Relaxed structures: MnFe5Pd2

In MnFe5Pd2, one Pd atom in 8 was replaced by Co or Cd. All runs used one cell of 32 atoms, in which the atoms and the lattice relaxed.

MnFe5Pd2 (Cmmm), spin-polarized, relaxed in r2SCAN:
{"group": "Cmmm", "cell": {"a": 8.33, "b": 8.446, "c": 3.003}, "sites": [["Fe", "2d", 0, 0, 0.5], ["Fe", "4f", 0.25, 0.25, 0.5], ["Fe", "4i", 0, 0.2394, 0], ["Mn", "2c", 0, 0.5, 0.5], ["Pd", "4g", 0.2493, 0, 0]]}

MnFe5Pd2 (Cmmm), spin-polarized, relaxed in PBEsol:
{"group": "Cmmm", "cell": {"a": 8.12, "b": 8.217, "c": 3.019}, "sites": [["Fe", "2d", 0, 0, 0.5], ["Fe", "4f", 0.25, 0.25, 0.5], ["Fe", "4i", 0, 0.2429, 0], ["Mn", "2c", 0, 0.5, 0.5], ["Pd", "4g", 0.2499, 0, 0]]}

Co substituting for Pd in MnFe5Pd2 (Cmmm), 1 in 8, spin-polarized, relaxed in r2SCAN:
{"group": "Imm2", "cell": {"a": 8.46, "b": 11.782, "c": 8.357}, "sites": [["Co", "2b", 0, 0.5, 0.7549], ["Fe", "4c", 0.2398, 0, 0.9995], ["Fe", "4c", 0.2402, 0.5, 0.0002], ["Fe", "4d", 0, 0.1258, 0.0012], ["Fe", "4d", 0, 0.3787, 0.9943], ["Fe", "8e", 0.2395, 0.25, 0.9994], ["Fe", "8e", 0.2441, 0.3793, 0.7503], ["Fe", "8e", 0.2491, 0.3742, 0.25], ["Mn", "4d", 0, 0.1257, 0.4987], ["Mn", "4d", 0, 0.3785, 0.5053], ["Pd", "2a", 0, 0, 0.249], ["Pd", "2a", 0, 0, 0.7512], ["Pd", "2b", 0, 0.5, 0.2496], ["Pd", "4d", 0, 0.2498, 0.7501], ["Pd", "4d", 0, 0.2506, 0.249]]}

Co substituting for Pd in MnFe5Pd2 (Cmmm), 1 in 8, spin-polarized, relaxed in PBEsol:
{"group": "Imm2", "cell": {"a": 8.218, "b": 11.867, "c": 8.137}, "sites": [["Co", "2b", 0, 0.5, 0.247], ["Fe", "4c", 0.2435, 0, 0.0003], ["Fe", "4c", 0.244, 0.5, 0.9995], ["Fe", "4d", 0, 0.126, 0.9997], ["Fe", "4d", 0, 0.3798, 0.0061], ["Fe", "8e", 0.2432, 0.25, 0.0002], ["Fe", "8e", 0.244, 0.3799, 0.2496], ["Fe", "8e", 0.2496, 0.374, 0.7501], ["Mn", "4d", 0, 0.1258, 0.5009], ["Mn", "4d", 0, 0.3793, 0.4944], ["Pd", "2a", 0, 0, 0.2502], ["Pd", "2a", 0, 0, 0.7505], ["Pd", "2b", 0, 0.5, 0.7498], ["Pd", "4d", 0, 0.2504, 0.7504], ["Pd", "4d", 0, 0.251, 0.2503]]}

Cd substituting for Pd in MnFe5Pd2 (Cmmm), 1 in 8, spin-polarized, relaxed in r2SCAN:
{"group": "Imm2", "cell": {"a": 8.489, "b": 12.001, "c": 8.367}, "sites": [["Cd", "2b", 0, 0.5, 0.7499], ["Fe", "4c", 0.2381, 0.5, 0.9984], ["Fe", "4c", 0.239, 0, 0.0003], ["Fe", "4d", 0, 0.1243, 0.0006], ["Fe", "4d", 0, 0.373, 0.0037], ["Fe", "8e", 0.2395, 0.2495, 0.9999], ["Fe", "8e", 0.2466, 0.1271, 0.2504], ["Fe", "8e", 0.2498, 0.1247, 0.7498], ["Mn", "4d", 0, 0.1247, 0.5002], ["Mn", "4d", 0, 0.3722, 0.4957], ["Pd", "2a", 0, 0, 0.2498], ["Pd", "2a", 0, 0, 0.7512], ["Pd", "2b", 0, 0.5, 0.2497], ["Pd", "4d", 0, 0.2492, 0.7512], ["Pd", "4d", 0, 0.2499, 0.2492]]}

Cd substituting for Pd in MnFe5Pd2 (Cmmm), 1 in 8, spin-polarized, relaxed in PBEsol:
{"group": "Imm2", "cell": {"a": 8.196, "b": 12.205, "c": 8.107}, "sites": [["Cd", "2b", 0, 0.5, 0.2494], ["Fe", "4c", 0.2426, 0.5, 0.0002], ["Fe", "4c", 0.2434, 0, 0], ["Fe", "4d", 0, 0.1245, 0.001], ["Fe", "4d", 0, 0.3729, 0.9956], ["Fe", "8e", 0.2432, 0.2497, 0.0003], ["Fe", "8e", 0.2467, 0.1268, 0.7497], ["Fe", "8e", 0.2494, 0.125, 0.2501], ["Mn", "4d", 0, 0.1249, 0.4989], ["Mn", "4d", 0, 0.3726, 0.5044], ["Pd", "2a", 0, 0, 0.2497], ["Pd", "2a", 0, 0, 0.7497], ["Pd", "2b", 0, 0.5, 0.7493], ["Pd", "4d", 0, 0.2491, 0.7506], ["Pd", "4d", 0, 0.2517, 0.25]]}
